Crystal record: Li4TiV3O8 (P-1)

The starting structure is Materials Project mp-764005.

VASP relaxed the atoms and the lattice in PBE+U, with PBE PAW potentials (Li_sv, O, Ti_pv, V_pv), a 520 eV cutoff, Gaussian smearing of 0.05 eV, U = 3.25 eV on V d and 5×5×5 k-points along the computed cell's own vectors. r2SCAN was run once at that geometry, with no U, from the same starting spins. The spins are collinear and spin–orbit coupling is left out, so no moment has an orbital part. An atom's moment is the part within a sphere round it, so the atoms' moments needn't add up to the cell's. In a test, such moments on V to Ni lay typically 0.2 to 0.4 μB from measured ordered moments. In a test, a search of spin orders like the one below ended with antiparallel spins for three in four known antiferromagnets, and with parallel ones for seven in eight ferromagnets.

Computing times, on virtual CPUs of a shared Intel Xeon server
Method | k-points | Work | Runs | Total CPU time
PBE+U (VASP) | 5×5×5 | 1 cell of 16 atoms, relaxed | 13 | 4.7 h
r2SCAN (VASP) | 5×5×5 | 1 cell of 16 atoms, fixed geometry | 1 | 85 min
A total includes any relaxation, mostly from another method's geometry, and further runs for band edges, spin states, other properties or references, whose cells and meshes can differ.

The relaxed crystal lies within 0.1 Å of the higher symmetry C2/m. In a test of crystals so near a higher symmetry, about one in twenty had stopped over 1 meV per atom short of its minimum. The PBE+U formation energy is against the pure elements, each relaxed by the same method but with no U on V. It includes the fitted corrections of Wang et al. (2021) that the Materials Project uses: −0.687 eV for each O and −1.700 eV for each V. In a test on known compounds, such values lay typically 0.05 eV per atom from measured enthalpies, and over 0.18 in one case of ten. It doesn't show whether the crystal is stable against other compounds.

The crystal is triclinic (P-1). Its 16-atom cell in extended XYZ format, in Å:
16
Lattice="5.1533 -2.9671 0.0045 5.1692 2.9946 -0.0021 -3.4607 -0.0146 4.9084" pbc="T T T"
Li 2.577 -1.484 0.002
Li 2.585 1.497 -0.001
Li 0 0 0
Li 5.161 0.014 0.001
O 2.553 -1.556 3.592
O 2.565 1.573 3.584
O -0.092 -0.009 3.608
O 1.65 -0.007 1.319
O 5.212 0.02 3.592
O 6.953 0.022 1.303
O 4.297 -1.561 1.327
O 4.309 1.569 1.319
Ti -1.73 -0.007 2.454
V 0.854 1.49 2.453
V 0.846 -1.491 2.456
V 3.431 0.006 2.455

Spin moments in μB, in the same order of atoms:
PBE+U: 0.00 0.00 0.00 0.00 0.01 0.01 0.00 0.01 0.01 0.00 0.01 0.01 0.12 1.92 −1.79 2.44
r2SCAN: 0.00 0.00 0.00 0.00 0.01 0.02 0.00 0.02 0.02 0.00 0.02 0.01 0.11 1.92 −1.73 2.20

Net spin moment of the 16-atom cell: PBE+U gives 3.00 μB, r2SCAN gives 2.84 μB
Formation energy: PBE+U gives −2.626 eV/atom
Volume: PBE+U gives 9.44 Å³ per atom

In PBE+U the state given has antiparallel spins that don't cancel, and a gap at the computed k-points. Its spins started with sizes of 3 μB on V. The crystal was first relaxed from a start with parallel spins, and two other patterns of signs were then tried at that geometry. The lower lay 21 meV per atom of V below the first state, so it was relaxed in its turn and is the one given. The first had parallel spins, with a net moment of 7.00 μB for this cell. An order that wasn't tried may lie lower. The relaxation kept the symmetry of the atoms and their starting spins. Any distortions of under 0.02 Å were then averaged out. The crystal started in the space group C2/m and ended in P-1. That change may belong to this one state at 0 K, and need not be seen in a sample.